YCuZnGa2 (I4mm)

This crystal was built from YCuZnAl2 (I4mm) by replacing Al by Ga.

Method
r2SCAN: meta-GGA DFT (VASP), gave the structure
PET-OMat-S: machine-learned potential, relaxed for itself

Computing times, on virtual CPUs of a shared Intel Xeon server
Method | k-points | One run
r2SCAN (VASP) | 9×9×9 | not given
r2SCAN (GPAW) | 9×9×9 | 8 min on 2 CPUs
OFR2 (VASP) | 9×9×9 | not given
PET-OMat-S | n/a | under 1 s on 1 CPU
One run is the wall time to compute the 5-atom cell from scratch, at fixed geometry with those k-points, plus any analysis of its bands, orbitals and charges, which differs between methods.

The density of states is a broadened average over interpolated bands, and can be 20% or more from the value at the Fermi level itself.

Structure
{"space_group": "I4mm (No. 107)", "abc_angstrom": [4.082, 4.082, 10.446], "angles": [90, 90, 90], "sites": [["Ga", "4b", 0, 0.5, 0.2451], ["Cu", "2a", 0, 0, 0.618], ["Zn", "2a", 0, 0, 0.3931], ["Y", "2a", 0, 0, 0.9978]]}

Stability
At 0 K, PET-OMat-S finds no imaginary vibration in a supercell of 40 atoms.

Properties
Property | r2SCAN | PET-OMat-S
Formation energy (eV/atom) | −0.485 | −0.433
Volume per atom (Å³) | 17.41 | 17.92
Bulk modulus (GPa) | n/a | 81
Density of states at E_F (states/eV per atom) | 0.35 | n/a

It has no band gap in r2SCAN.